Relaxed structures: Mo4S3SeTe4

Biaxial strain was applied to Mo4S3SeTe4 in the (0001) plane. Positive strain is tensile. The atoms and the rest of the lattice relaxed, so that the only stress is the imposed one.

Mo4S3SeTe4 (P3m1), relaxed in rVV10:
{"group": "P3m1", "cell": {"a": 3.413, "c": 26.859}, "sites": [["Mo", "1b", "1/3", "2/3", 0.1234], ["Mo", "1b", "1/3", "2/3", 0.628], ["Mo", "1c", "2/3", "1/3", 0.3707], ["Mo", "1c", "2/3", "1/3", 0.8756], ["S", "1b", "1/3", "2/3", 0.3148], ["S", "1b", "1/3", "2/3", 0.8192], ["S", "1b", "1/3", "2/3", 0.9321], ["Se", "1b", "1/3", "2/3", 0.4334], ["Te", "1c", "2/3", "1/3", 0.0525], ["Te", "1c", "2/3", "1/3", 0.1942], ["Te", "1c", "2/3", "1/3", 0.5574], ["Te", "1c", "2/3", "1/3", 0.6987]]}

Mo4S3SeTe4 (P3m1), -1.6% biaxial strain in the (0001) plane, relaxed in r2SCAN+rVV10:
{"group": "P3m1", "cell": {"a": 3.308, "c": 27.023}, "sites": [["Mo", "1b", "1/3", "2/3", 0.1235], ["Mo", "1b", "1/3", "2/3", 0.6278], ["Mo", "1c", "2/3", "1/3", 0.3709], ["Mo", "1c", "2/3", "1/3", 0.8756], ["S", "1b", "1/3", "2/3", 0.3154], ["S", "1b", "1/3", "2/3", 0.8196], ["S", "1b", "1/3", "2/3", 0.9316], ["Se", "1b", "1/3", "2/3", 0.4327], ["Te", "1c", "2/3", "1/3", 0.0535], ["Te", "1c", "2/3", "1/3", 0.1935], ["Te", "1c", "2/3", "1/3", 0.558], ["Te", "1c", "2/3", "1/3", 0.6978]]}

Mo4S3SeTe4 (P3m1), -1.6% biaxial strain in the (0001) plane, relaxed in rVV10:
{"group": "P3m1", "cell": {"a": 3.359, "c": 27.079}, "sites": [["Mo", "1b", "1/3", "2/3", 0.1233], ["Mo", "1b", "1/3", "2/3", 0.6281], ["Mo", "1c", "2/3", "1/3", 0.3706], ["Mo", "1c", "2/3", "1/3", 0.8756], ["S", "1b", "1/3", "2/3", 0.3146], ["S", "1b", "1/3", "2/3", 0.8191], ["S", "1b", "1/3", "2/3", 0.9322], ["Se", "1b", "1/3", "2/3", 0.4334], ["Te", "1c", "2/3", "1/3", 0.0523], ["Te", "1c", "2/3", "1/3", 0.1944], ["Te", "1c", "2/3", "1/3", 0.5572], ["Te", "1c", "2/3", "1/3", 0.6991]]}

Mo4S3SeTe4 (P3m1), -0.8% biaxial strain in the (0001) plane, relaxed in r2SCAN+rVV10:
{"group": "P3m1", "cell": {"a": 3.335, "c": 26.92}, "sites": [["Mo", "1b", "1/3", "2/3", 0.1235], ["Mo", "1b", "1/3", "2/3", 0.6278], ["Mo", "1c", "2/3", "1/3", 0.371], ["Mo", "1c", "2/3", "1/3", 0.8756], ["S", "1b", "1/3", "2/3", 0.3155], ["S", "1b", "1/3", "2/3", 0.8197], ["S", "1b", "1/3", "2/3", 0.9315], ["Se", "1b", "1/3", "2/3", 0.4327], ["Te", "1c", "2/3", "1/3", 0.0537], ["Te", "1c", "2/3", "1/3", 0.1933], ["Te", "1c", "2/3", "1/3", 0.5581], ["Te", "1c", "2/3", "1/3", 0.6976]]}

Mo4S3SeTe4 (P3m1), -0.8% biaxial strain in the (0001) plane, relaxed in rVV10:
{"group": "P3m1", "cell": {"a": 3.386, "c": 26.967}, "sites": [["Mo", "1b", "1/3", "2/3", 0.1233], ["Mo", "1b", "1/3", "2/3", 0.628], ["Mo", "1c", "2/3", "1/3", 0.3707], ["Mo", "1c", "2/3", "1/3", 0.8756], ["S", "1b", "1/3", "2/3", 0.3147], ["S", "1b", "1/3", "2/3", 0.8192], ["S", "1b", "1/3", "2/3", 0.9321], ["Se", "1b", "1/3", "2/3", 0.4334], ["Te", "1c", "2/3", "1/3", 0.0524], ["Te", "1c", "2/3", "1/3", 0.1943], ["Te", "1c", "2/3", "1/3", 0.5573], ["Te", "1c", "2/3", "1/3", 0.6989]]}

Mo4S3SeTe4 (P3m1), +0.8% biaxial strain in the (0001) plane, relaxed in r2SCAN+rVV10:
{"group": "P3m1", "cell": {"a": 3.388, "c": 26.714}, "sites": [["Mo", "1b", "1/3", "2/3", 0.1235], ["Mo", "1b", "1/3", "2/3", 0.6278], ["Mo", "1c", "2/3", "1/3", 0.371], ["Mo", "1c", "2/3", "1/3", 0.8756], ["S", "1b", "1/3", "2/3", 0.3156], ["S", "1b", "1/3", "2/3", 0.8198], ["S", "1b", "1/3", "2/3", 0.9314], ["Se", "1b", "1/3", "2/3", 0.4326], ["Te", "1c", "2/3", "1/3", 0.054], ["Te", "1c", "2/3", "1/3", 0.193], ["Te", "1c", "2/3", "1/3", 0.5584], ["Te", "1c", "2/3", "1/3", 0.6972]]}

Mo4S3SeTe4 (P3m1), +0.8% biaxial strain in the (0001) plane, relaxed in rVV10:
{"group": "P3m1", "cell": {"a": 3.441, "c": 26.742}, "sites": [["Mo", "1b", "1/3", "2/3", 0.1234], ["Mo", "1b", "1/3", "2/3", 0.628], ["Mo", "1c", "2/3", "1/3", 0.3706], ["Mo", "1c", "2/3", "1/3", 0.8756], ["S", "1b", "1/3", "2/3", 0.3148], ["S", "1b", "1/3", "2/3", 0.8192], ["S", "1b", "1/3", "2/3", 0.932], ["Se", "1b", "1/3", "2/3", 0.4333], ["Te", "1c", "2/3", "1/3", 0.0527], ["Te", "1c", "2/3", "1/3", 0.1941], ["Te", "1c", "2/3", "1/3", 0.5576], ["Te", "1c", "2/3", "1/3", 0.6986]]}

Mo4S3SeTe4 (P3m1), +1.6% biaxial strain in the (0001) plane, relaxed in r2SCAN+rVV10:
{"group": "P3m1", "cell": {"a": 3.415, "c": 26.591}, "sites": [["Mo", "1b", "1/3", "2/3", 0.1233], ["Mo", "1b", "1/3", "2/3", 0.6279], ["Mo", "1c", "2/3", "1/3", 0.371], ["Mo", "1c", "2/3", "1/3", 0.8756], ["S", "1b", "1/3", "2/3", 0.3156], ["S", "1b", "1/3", "2/3", 0.8199], ["S", "1b", "1/3", "2/3", 0.9314], ["Se", "1b", "1/3", "2/3", 0.4325], ["Te", "1c", "2/3", "1/3", 0.054], ["Te", "1c", "2/3", "1/3", 0.1927], ["Te", "1c", "2/3", "1/3", 0.5587], ["Te", "1c", "2/3", "1/3", 0.6973]]}

Mo4S3SeTe4 (P3m1), +1.6% biaxial strain in the (0001) plane, relaxed in rVV10:
{"group": "P3m1", "cell": {"a": 3.468, "c": 26.62}, "sites": [["Mo", "1b", "1/3", "2/3", 0.1233], ["Mo", "1b", "1/3", "2/3", 0.6281], ["Mo", "1c", "2/3", "1/3", 0.3706], ["Mo", "1c", "2/3", "1/3", 0.8757], ["S", "1b", "1/3", "2/3", 0.3148], ["S", "1b", "1/3", "2/3", 0.8193], ["S", "1b", "1/3", "2/3", 0.9321], ["Se", "1b", "1/3", "2/3", 0.4333], ["Te", "1c", "2/3", "1/3", 0.0528], ["Te", "1c", "2/3", "1/3", 0.1938], ["Te", "1c", "2/3", "1/3", 0.5577], ["Te", "1c", "2/3", "1/3", 0.6986]]}

Mo4S3SeTe4 (P3m1), +1.6% biaxial strain in the (0001) plane, other dimensions held, relaxed in r2SCAN+rVV10:
{"group": "P3m1", "cell": {"a": 3.415, "c": 26.817}, "sites": [["Mo", "1b", "1/3", "2/3", 0.1233], ["Mo", "1b", "1/3", "2/3", 0.6279], ["Mo", "1c", "2/3", "1/3", 0.371], ["Mo", "1c", "2/3", "1/3", 0.8756], ["S", "1b", "1/3", "2/3", 0.3161], ["S", "1b", "1/3", "2/3", 0.8203], ["S", "1b", "1/3", "2/3", 0.931], ["Se", "1b", "1/3", "2/3", 0.4321], ["Te", "1c", "2/3", "1/3", 0.0545], ["Te", "1c", "2/3", "1/3", 0.1922], ["Te", "1c", "2/3", "1/3", 0.5592], ["Te", "1c", "2/3", "1/3", 0.6968]]}

Mo4S3SeTe4 (P3m1), +1.6% biaxial strain in the (0001) plane, other dimensions held, relaxed in rVV10:
{"group": "P3m1", "cell": {"a": 3.468, "c": 26.854}, "sites": [["Mo", "1b", "1/3", "2/3", 0.1233], ["Mo", "1b", "1/3", "2/3", 0.6281], ["Mo", "1c", "2/3", "1/3", 0.3706], ["Mo", "1c", "2/3", "1/3", 0.8757], ["S", "1b", "1/3", "2/3", 0.3152], ["S", "1b", "1/3", "2/3", 0.8197], ["S", "1b", "1/3", "2/3", 0.9316], ["Se", "1b", "1/3", "2/3", 0.4328], ["Te", "1c", "2/3", "1/3", 0.0534], ["Te", "1c", "2/3", "1/3", 0.1933], ["Te", "1c", "2/3", "1/3", 0.5583], ["Te", "1c", "2/3", "1/3", 0.698]]}
